Relaxed structures: Pt4S3Se5

The amount of Bi in a sheet of Pt4S3Se5 was varied, by putting it in place of one Pt atom (site 4 of 4) in cells of 36, 24 and 12 atoms. In each cell the atoms and the in-plane lattice relaxed.

Bi substituting for Pt (site 4 of 4) in a sheet of Pt4S3Se5, 8.33% Bi, spin-polarized, relaxed in r2SCAN:
36
Lattice="0 -12.6814 0 10.9856 0 0 0 0 15.7222" pbc="T T F"
Se 0 -3.834 6.277
S 2.122 -7.623 6.459
S 8.863 -7.623 6.459
Se 3.678 -4.205 6.483
Se 7.307 -4.205 6.483
S 5.493 -7.471 6.633
S 0 -10.586 6.679
S 3.682 -10.607 6.696
S 7.304 -10.607 6.696
S 1.848 -0.981 6.684
S 5.493 -1.017 6.708
S 9.138 -0.981 6.684
Bi 0 -6.358 7.58
Pt 3.697 -6.385 7.805
Pt 7.289 -6.385 7.805
Pt 1.845 -3.096 7.82
Pt 9.141 -3.096 7.82
Pt 0 -12.662 7.901
Pt 3.668 -12.675 7.928
Pt 7.318 -12.675 7.928
Pt 1.858 -9.554 7.871
Pt 9.128 -9.554 7.871
Pt 5.493 -9.54 7.894
Pt 5.493 -3.136 7.858
Se 5.493 -5.284 9.126
Se 1.827 -11.625 9.244
Se 9.159 -11.625 9.244
Se 3.669 -8.465 9.201
Se 7.317 -8.465 9.201
Se 1.978 -5.192 9.193
Se 9.008 -5.192 9.193
Se 0 -2.105 9.197
Se 3.66 -2.125 9.229
Se 7.325 -2.125 9.229
Se 5.493 -11.627 9.265
Se 0 -8.602 9.263

Bi substituting for Pt (site 4 of 4) in a sheet of Pt4S3Se5, 8.33% Bi, spin-polarized, relaxed in PBEsol:
36
Lattice="0 -12.6559 0 10.9637 0 0 0 0 15.7222" pbc="T T F"
Se 0 -3.798 6.282
S 2.14 -7.618 6.47
S 8.824 -7.618 6.47
Se 3.673 -4.197 6.505
Se 7.291 -4.197 6.505
S 0 -10.564 6.703
S 3.675 -10.587 6.723
S 7.289 -10.587 6.723
S 5.482 -7.461 6.655
S 1.842 -0.979 6.71
S 5.482 -1.015 6.741
S 9.122 -0.979 6.71
Bi 0 -6.343 7.543
Pt 3.689 -6.375 7.801
Pt 7.275 -6.375 7.801
Pt 1.839 -3.09 7.818
Pt 9.124 -3.09 7.818
Pt 3.659 -12.65 7.934
Pt 7.305 -12.65 7.934
Pt 0 -12.636 7.902
Pt 1.853 -9.532 7.867
Pt 5.482 -9.522 7.895
Pt 9.111 -9.532 7.867
Pt 5.482 -3.128 7.863
Se 5.482 -5.273 9.11
Se 1.819 -11.597 9.231
Se 9.145 -11.597 9.231
Se 0 -8.571 9.235
Se 3.66 -8.448 9.184
Se 7.303 -8.448 9.184
Se 1.966 -5.187 9.164
Se 8.998 -5.187 9.164
Se 0 -2.102 9.179
Se 3.649 -2.127 9.217
Se 7.314 -2.127 9.217
Se 5.482 -11.604 9.253

Bi substituting for Pt (site 4 of 4) in a sheet of Pt4S3Se5, 12.5% Bi, spin-polarized, relaxed in r2SCAN:
24
Lattice="0 -12.7188 0 7.3534 0 0 0 0 15.7222" pbc="T T F"
Se 0 -3.85 6.304
S 2.078 -7.652 6.468
S 5.275 -7.652 6.468
Se 3.677 -4.208 6.487
S 3.677 -10.655 6.697
S 0 -10.634 6.695
S 1.848 -0.988 6.707
S 5.505 -0.988 6.707
Bi 0 -6.373 7.62
Pt 3.677 -6.412 7.789
Pt 1.85 -3.104 7.84
Pt 5.503 -3.104 7.84
Pt 0 -12.706 7.921
Pt 3.677 -12.711 7.94
Pt 1.855 -9.593 7.876
Pt 5.498 -9.593 7.876
Se 3.677 -8.499 9.186
Se 1.991 -5.206 9.207
Se 5.363 -5.206 9.207
Se 0 -2.116 9.215
Se 3.677 -2.128 9.237
Se 1.832 -11.663 9.256
Se 5.521 -11.663 9.256
Se 0 -8.643 9.276

Bi substituting for Pt (site 4 of 4) in a sheet of Pt4S3Se5, 12.5% Bi, spin-polarized, relaxed in PBEsol (doubtful):
24
Lattice="0 -12.6988 0 7.3161 0 0 0 0 15.7222" pbc="T T F"
Se 0 -3.828 6.32
S 2.097 -7.655 6.467
S 5.219 -7.655 6.467
Se 3.658 -4.201 6.508
S 0 -10.62 6.714
S 3.658 -10.641 6.716
S 1.837 -0.99 6.733
S 5.479 -0.99 6.733
Bi 0 -6.368 7.599
Pt 3.658 -6.4 7.785
Pt 1.841 -3.099 7.844
Pt 5.476 -3.099 7.844
Pt 0 -12.685 7.924
Pt 3.658 -12.691 7.946
Pt 1.847 -9.576 7.871
Pt 5.469 -9.576 7.871
Se 1.821 -11.636 9.244
Se 5.496 -11.636 9.244
Se 3.658 -8.483 9.167
Se 1.985 -5.196 9.191
Se 5.331 -5.196 9.191
Se 0 -2.11 9.205
Se 3.658 -2.127 9.232
Se 0 -8.628 9.257

Bi substituting for Pt (site 4 of 4) in a sheet of Pt4S3Se5, 25% Bi, spin-polarized, relaxed in r2SCAN:
12
Lattice="0 -12.954 0 3.6968 0 0 0 0 15.7222" pbc="T T F"
S 1.848 -8.027 6.302
Se 0 -3.886 6.349
S 0 -10.902 6.715
S 1.848 -0.977 6.754
Bi 0 -6.511 7.629
Pt 1.848 -9.835 7.871
Pt 1.848 -3.098 7.863
Pt 0 -12.942 7.974
Se 0 -8.841 9.247
Se 1.848 -11.884 9.286
Se 1.848 -5.168 9.287
Se 0 -2.13 9.261

Bi substituting for Pt (site 4 of 4) in a sheet of Pt4S3Se5, 25% Bi, spin-polarized, relaxed in PBEsol:
12
Lattice="0 -12.8957 0 3.6842 0 0 0 0 15.7222" pbc="T T F"
S 1.842 -8.009 6.295
Se 0 -3.847 6.361
S 0 -10.854 6.738
S 1.842 -0.974 6.786
Bi 0 -6.48 7.603
Pt 1.842 -9.786 7.867
Pt 1.842 -3.088 7.869
Pt 0 -12.885 7.987
Se 0 -8.793 9.225
Se 1.842 -11.821 9.281
Se 1.842 -5.155 9.268
Se 0 -2.131 9.258
